Computed properties of MnCuAlSn (P4mm)

The starting structure is that of Al2MnCu (P4/mmm), with 1/2 of the Al replaced by Sn in one ordered arrangement.

We optimised the atoms and lattice with plane-wave PBEsol in GPAW, keeping the symmetry. We then ran r2SCAN (VASP) on the result.

Computing times, on virtual CPUs of a shared server
Method | k-points | One run
PBEsol (GPAW) | 12×12×3 | 3.1 min on 8 CPUs
r2SCAN (VASP) | 12×12×3 | not given
One run is the wall time to compute the 8-atom cell from scratch, at fixed geometry with those k-points, plus any analysis of its bands, orbitals and charges, which differs between methods.

A machine-learned potential finds that this structure, once disturbed, distorts and gains at least 11 meV per atom. The density of states is a broadened average over interpolated bands, and can be 20% or more from the value at the Fermi level itself. The formation energy's elemental references include antiferromagnetic fcc Mn. Bulk MnCuAlSn was computed with one antiparallel order, which can lower its symmetry. At its relaxed geometry under PBEsol, the parallel order ends about 30 meV per magnetic atom higher, and no other order was tried.

{"space_group": "P4mm (No. 99)", "abc_angstrom": [3.094, 3.094, 6.264], "angles": [90, 90, 90], "sites": [["Al", "1a", 0, 0, 0.7503], ["Mn", "1b", 0.5, 0.5, 0.5312], ["Cu", "1b", 0.5, 0.5, 0.9628], ["Sn", "1a", 0, 0, 0.2557]]}

Method | Formation energy (eV/atom) | Volume per atom (Å³) | Density of states within 0.4 eV of E_F (states/eV per atom)
PBEsol | 0.039 | 14.99 | 0.60
r2SCAN | n/a | n/a | 0.34

It has no band gap in PBEsol, and the states at the Fermi level are mainly Mn d. The machine-learned potential MACE-MPA-0 has no result, as it relaxes the parent to another structure.

In PBEsol it is unstable against its elements.